Relaxed structures: NbWMoCo5

One point defect at a time was put into NbWMoCo5: W vacancy; Mo-on-W antisite. The perfect cell has 32 atoms. Its lattice was held, and the atoms relaxed.

NbWMoCo5 (Amm2), spin-polarized, relaxed in r2SCAN:
{"group": "Amm2", "cell": {"a": 4.237, "b": 5.257, "c": 9.007}, "sites": [["Co", "2b", 0.5, 0, 0.1599], ["Co", "4d", 0, 0.2439, 0.0903], ["Co", "4e", 0.5, 0.2464, 0.9153], ["Mo", "2a", 0, 0, 0.8511], ["Nb", "2b", 0.5, 0, 0.6445], ["W", "2a", 0, 0, 0.3334]]}

NbWMoCo5 (Amm2), spin-polarized, relaxed in r2SCAN+rVV10:
{"group": "Amm2", "cell": {"a": 4.225, "b": 5.24, "c": 8.982}, "sites": [["Co", "2b", 0.5, 0, 0.1599], ["Co", "4d", 0, 0.2437, 0.0901], ["Co", "4e", 0.5, 0.2463, 0.9153], ["Mo", "2a", 0, 0, 0.8509], ["Nb", "2b", 0.5, 0, 0.645], ["W", "2a", 0, 0, 0.3334]]}

A neutral W vacancy in NbWMoCo5 (Amm2), 32-atom cell, spin-polarized, relaxed in r2SCAN (doubtful):
{"group": "Cmm2", "cell": {"a": 8.474, "b": 10.515, "c": 9.007}, "sites": [["Co", "4c", 0.25, 0.25, 0.3474], ["Co", "4d", 0.2463, 0, 0.8436], ["Co", "4e", 0, 0.118, 0.8981], ["Co", "4e", 0, 0.1262, 0.3997], ["Co", "4e", 0, 0.3691, 0.4204], ["Co", "4e", 0, 0.3789, 0.8992], ["Co", "8f", 0.2457, 0.3751, 0.5977], ["Co", "8f", 0.2488, 0.123, 0.0858], ["Mo", "2a", 0, 0, 0.1434], ["Mo", "2b", 0, 0.5, 0.1448], ["Mo", "4e", 0, 0.2309, 0.6417], ["Nb", "4c", 0.25, 0.25, 0.859], ["Nb", "4d", 0.2394, 0.5, 0.354], ["W", "2b", 0, 0.5, 0.6561], ["W", "4e", 0, 0.2516, 0.1636]]}

A neutral W vacancy in NbWMoCo5 (Amm2), 32-atom cell, spin-polarized, relaxed in PBEsol:
{"group": "Cmm2", "cell": {"a": 8.344, "b": 10.38, "c": 8.982}, "sites": [["Co", "4c", 0.25, 0.25, 0.3367], ["Co", "4d", 0.2445, 0, 0.83], ["Co", "4e", 0, 0.1196, 0.9133], ["Co", "4e", 0, 0.1264, 0.4102], ["Co", "4e", 0, 0.362, 0.4211], ["Co", "4e", 0, 0.3801, 0.9084], ["Co", "8f", 0.2384, 0.3687, 0.5841], ["Co", "8f", 0.2488, 0.1226, 0.0829], ["Mo", "2a", 0, 0, 0.1576], ["Mo", "2b", 0, 0.5, 0.1513], ["Mo", "4e", 0, 0.2051, 0.658], ["Nb", "4c", 0.25, 0.25, 0.8503], ["Nb", "4d", 0.2396, 0.5, 0.3509], ["W", "2b", 0, 0.5, 0.6651], ["W", "4e", 0, 0.2506, 0.1658]]}

A neutral W vacancy in NbWMoCo5 (Amm2), 32-atom cell, spin-polarized, relaxed in r2SCAN+rVV10 (doubtful):
{"group": "Cmm2", "cell": {"a": 8.451, "b": 10.48, "c": 8.982}, "sites": [["Co", "4c", 0.25, 0.25, 0.3464], ["Co", "4d", 0.2458, 0, 0.8426], ["Co", "4e", 0, 0.1179, 0.8986], ["Co", "4e", 0, 0.1259, 0.401], ["Co", "4e", 0, 0.3688, 0.4207], ["Co", "4e", 0, 0.379, 0.9003], ["Co", "8f", 0.2457, 0.3751, 0.5968], ["Co", "8f", 0.2489, 0.1229, 0.0854], ["Mo", "2a", 0, 0, 0.1444], ["Mo", "2b", 0, 0.5, 0.1453], ["Mo", "4e", 0, 0.2299, 0.6423], ["Nb", "4c", 0.25, 0.25, 0.8583], ["Nb", "4d", 0.2397, 0.5, 0.3537], ["W", "2b", 0, 0.5, 0.6571], ["W", "4e", 0, 0.2513, 0.1641]]}

A neutral Mo-on-W antisite in NbWMoCo5 (Amm2), 32-atom cell, spin-polarized, relaxed in r2SCAN:
{"group": "Cmm2", "cell": {"a": 8.474, "b": 10.515, "c": 9.007}, "sites": [["Co", "4c", 0.25, 0.25, 0.3402], ["Co", "4d", 0.2495, 0.5, 0.8406], ["Co", "4e", 0, 0.122, 0.9103], ["Co", "4e", 0, 0.1278, 0.4089], ["Co", "4e", 0, 0.3716, 0.4102], ["Co", "4e", 0, 0.3779, 0.9094], ["Co", "8f", 0.2492, 0.3731, 0.5848], ["Co", "8f", 0.2499, 0.3767, 0.0848], ["Mo", "2a", 0, 0, 0.1486], ["Mo", "2a", 0, 0, 0.667], ["Mo", "2b", 0, 0.5, 0.1485], ["Mo", "4e", 0, 0.2479, 0.6486], ["Nb", "4c", 0.25, 0.25, 0.855], ["Nb", "4d", 0.2493, 0.5, 0.3555], ["W", "2b", 0, 0.5, 0.6666], ["W", "4e", 0, 0.2502, 0.1668]]}

A neutral Mo-on-W antisite in NbWMoCo5 (Amm2), 32-atom cell, spin-polarized, relaxed in PBEsol:
{"group": "Cmm2", "cell": {"a": 8.344, "b": 10.38, "c": 8.982}, "sites": [["Co", "4c", 0.25, 0.25, 0.3382], ["Co", "4d", 0.2498, 0.5, 0.8384], ["Co", "4e", 0, 0.1201, 0.9131], ["Co", "4e", 0, 0.1296, 0.4127], ["Co", "4e", 0, 0.3701, 0.4134], ["Co", "4e", 0, 0.3797, 0.913], ["Co", "8f", 0.2496, 0.3739, 0.5834], ["Co", "8f", 0.25, 0.3762, 0.0833], ["Mo", "2a", 0, 0, 0.1522], ["Mo", "2a", 0, 0, 0.669], ["Mo", "2b", 0, 0.5, 0.1523], ["Mo", "4e", 0, 0.2485, 0.652], ["Nb", "4c", 0.25, 0.25, 0.8476], ["Nb", "4d", 0.2497, 0.5, 0.3479], ["W", "2b", 0, 0.5, 0.669], ["W", "4e", 0, 0.2501, 0.1689]]}

A neutral Mo-on-W antisite in NbWMoCo5 (Amm2), 32-atom cell, spin-polarized, relaxed in r2SCAN+rVV10:
{"group": "Cmm2", "cell": {"a": 8.451, "b": 10.48, "c": 8.982}, "sites": [["Co", "4c", 0.25, 0.25, 0.3402], ["Co", "4d", 0.2495, 0.5, 0.8406], ["Co", "4e", 0, 0.122, 0.9105], ["Co", "4e", 0, 0.1279, 0.4092], ["Co", "4e", 0, 0.3716, 0.4105], ["Co", "4e", 0, 0.378, 0.9096], ["Co", "8f", 0.2492, 0.3731, 0.5847], ["Co", "8f", 0.2499, 0.3767, 0.0847], ["Mo", "2a", 0, 0, 0.1489], ["Mo", "2a", 0, 0, 0.667], ["Mo", "2b", 0, 0.5, 0.1488], ["Mo", "4e", 0, 0.2479, 0.6488], ["Nb", "4c", 0.25, 0.25, 0.8545], ["Nb", "4d", 0.2493, 0.5, 0.355], ["W", "2b", 0, 0.5, 0.6666], ["W", "4e", 0, 0.2502, 0.1668]]}
